Relaxed structures: W2SSe3

In W2SSe3, one W atom in 8 (next to 3 S and 3 Se) was replaced by V, Sb or Bi. All runs used one cell of 24 atoms, in which the atoms and the lattice relaxed.

V substituting for W (next to 3 S and 3 Se) in W2SSe3 (P3m1), 1 in 8, relaxed in r2SCAN+D3(BJ) (VASP):
{"group": "P3m1", "cell": {"a": 6.55, "c": 12.723}, "sites": [["S", "1b", "1/3", "2/3", 0.8765], ["S", "3d", 0.3275, 0.1637, 0.8737], ["Se", "1a", 0, 0, 0.1146], ["Se", "1a", 0, 0, 0.3775], ["Se", "1b", "1/3", "2/3", 0.6274], ["Se", "3d", 0.328, 0.164, 0.6289], ["Se", "3d", 0.5, 0, 0.3775], ["Se", "3d", 0.5001, 0.0002, 0.1145], ["V", "1a", 0, 0, 0.7589], ["W", "1b", "1/3", "2/3", 0.2458], ["W", "3d", 0.3333, 0.1667, 0.2459], ["W", "3d", 0.5003, 0.0006, 0.7593]]}

V substituting for W (next to 3 S and 3 Se) in W2SSe3 (P3m1), 1 in 8, relaxed in PBE+D3(BJ) (VASP):
{"group": "P3m1", "cell": {"a": 6.511, "c": 12.46}, "sites": [["S", "1b", "1/3", "2/3", 0.88], ["S", "3d", 0.3268, 0.1634, 0.877], ["Se", "1a", 0, 0, 0.1104], ["Se", "1a", 0, 0, 0.3823], ["Se", "1b", "1/3", "2/3", 0.6228], ["Se", "3d", 0.3276, 0.1638, 0.6245], ["Se", "3d", 0.5, 0.0001, 0.3824], ["Se", "3d", 0.5002, 0.0003, 0.1103], ["V", "1a", 0, 0, 0.7588], ["W", "1b", "1/3", "2/3", 0.2461], ["W", "3d", 0.3333, 0.1667, 0.2463], ["W", "3d", 0.5002, 0.0005, 0.7593]]}

Sb substituting for W (next to 3 S and 3 Se) in W2SSe3 (P3m1), 1 in 8, relaxed in r2SCAN+D3(BJ) (VASP):
{"group": "P3m1", "cell": {"a": 6.71, "c": 12.738}, "sites": [["S", "1b", "1/3", "2/3", 0.8719], ["S", "3d", 0.3552, 0.1776, 0.8773], ["Sb", "1a", 0, 0, 0.761], ["Se", "1a", 0, 0, 0.1176], ["Se", "1a", 0, 0, 0.3761], ["Se", "1b", "1/3", "2/3", 0.6286], ["Se", "3d", 0, 0.5, 0.3761], ["Se", "3d", 0.3506, 0.1753, 0.6244], ["Se", "3d", 0.5, 0, 0.1177], ["W", "1b", "1/3", "2/3", 0.2469], ["W", "3d", 0.3333, 0.1667, 0.2469], ["W", "3d", 0.5028, 0.0057, 0.757]]}

Sb substituting for W (next to 3 S and 3 Se) in W2SSe3 (P3m1), 1 in 8, relaxed in PBE+D3(BJ) (VASP):
{"group": "P3m1", "cell": {"a": 6.676, "c": 12.454}, "sites": [["S", "1b", "1/3", "2/3", 0.8755], ["S", "3d", 0.3569, 0.1784, 0.8815], ["Sb", "1a", 0, 0, 0.7615], ["Se", "1a", 0, 0, 0.1132], ["Se", "1a", 0, 0, 0.3809], ["Se", "1b", "1/3", "2/3", 0.6238], ["Se", "3d", 0.3512, 0.1756, 0.6195], ["Se", "3d", 0.5, 0, 0.3808], ["Se", "3d", 0.5, 0.0001, 0.1134], ["W", "1b", "1/3", "2/3", 0.2471], ["W", "3d", 0.3332, 0.1666, 0.2471], ["W", "3d", 0.5024, 0.0048, 0.757]]}

Bi substituting for W (next to 3 S and 3 Se) in W2SSe3 (P3m1), 1 in 8, spin-polarized, relaxed in r2SCAN+D3(BJ) (VASP):
{"group": "P3m1", "cell": {"a": 6.745, "c": 12.752}, "sites": [["Bi", "1a", 0, 0, 0.7634], ["S", "1b", "1/3", "2/3", 0.8689], ["S", "3d", 0.3675, 0.1837, 0.8808], ["Se", "1a", 0, 0, 0.1181], ["Se", "1a", 0, 0, 0.3755], ["Se", "1b", "1/3", "2/3", 0.63], ["Se", "3d", 0.0001, 0.5, 0.3754], ["Se", "3d", 0.0002, 0.5001, 0.1183], ["Se", "3d", 0.358, 0.179, 0.6212], ["W", "1b", "1/3", "2/3", 0.2469], ["W", "3d", 0.3334, 0.1667, 0.2469], ["W", "3d", 0.5058, 0.0116, 0.7566]]}

Bi substituting for W (next to 3 S and 3 Se) in W2SSe3 (P3m1), 1 in 8, spin-polarized, relaxed in PBE+D3(BJ) (VASP):
{"group": "P3m1", "cell": {"a": 6.711, "c": 12.452}, "sites": [["Bi", "1a", 0, 0, 0.7641], ["S", "1b", "1/3", "2/3", 0.8726], ["S", "3d", 0.3697, 0.1849, 0.8851], ["Se", "1a", 0, 0, 0.1135], ["Se", "1a", 0, 0, 0.3802], ["Se", "1b", "1/3", "2/3", 0.6253], ["Se", "3d", 0, 0.5, 0.3801], ["Se", "3d", 0.0003, 0.5001, 0.1139], ["Se", "3d", 0.3594, 0.1797, 0.6162], ["W", "1b", "1/3", "2/3", 0.2471], ["W", "3d", 0.3334, 0.1667, 0.247], ["W", "3d", 0.505, 0.0101, 0.7567]]}
